Crystal record: Cu2Ga2S3Se (Pc)

Cu2Ga2S3Se was modelled from Cu2In2S3Se (C2; itself made from CuInS2 by substitution) by replacing In by Ga, then rearranging the S and Se atoms into a pattern of space group P1.

We optimised the atoms and lattice with plane-wave PBEsol in VASP, keeping the symmetry. We then ran the hybrid HSEsol (VASP) on the result. For comparison we relaxed it with the machine-learned potential PET-OMat-S+D3(BJ).

Computing times, on virtual CPUs of a shared server
Method | k-points | One run
PBEsol (VASP) | 4×4×3 | not given
MS2 (GPAW) | 4×4×3 | 18 min on 8 CPUs
HSEsol (VASP) | 2×2×2 | not given
PET-OMat-S+D3(BJ) | n/a | under 1 s on 1 CPU
One run is the wall time to compute the 16-atom cell from scratch, at fixed geometry with those k-points, plus any analysis of its bands, orbitals and charges, which differs between methods.

The formation energy's elemental references include the S8 molecule.

Band gap (eV): PBEsol gives 0.64, HSEsol gives 1.88
Formation energy (eV/atom): PBEsol gives −0.572, PET-OMat-S+D3(BJ) gives −0.588
Volume per atom (Å³): PBEsol gives 19.04, PET-OMat-S+D3(BJ) gives 19.16
Bulk modulus (GPa): PET-OMat-S+D3(BJ) gives 81

In PBEsol the gap is direct in this ordered cell; the valence edge is mainly Cu d and S p; the conduction edge is mainly Ga s and S s. In GPAW, PBEsol gives a band gap of 0.53 eV.

At 0 K, PET-OMat-S+D3(BJ) finds no imaginary vibration in a supercell of 64 atoms.

The crystal is monoclinic (Pc). Its primitive cell in extended XYZ format, in Å:
16
Lattice="4.3401 -0.9951 -4.7562 4.3501 4.8708 0.0349 4.3559 -3.9246 4.7959" pbc="T T T"
S 5.13 0.141 -2.376
S 7.335 1.093 2.438
S 10.571 -0.358 1.237
S 6.216 -2.294 3.582
S 8.402 1.589 -1.151
S 7.321 -1.825 0.036
Se 4.096 -0.326 1.285
Se 5.107 3.158 0.021
Cu 9.507 0.706 2.922
Cu 7.236 -0.297 -1.649
Cu 6.368 -0.861 1.843
Cu 8.325 3.118 -2.828
Ga 4.017 1.124 -0.626
Ga 10.582 1.099 -0.552
Ga 9.496 -2.318 0.63
Ga 7.336 2.529 0.651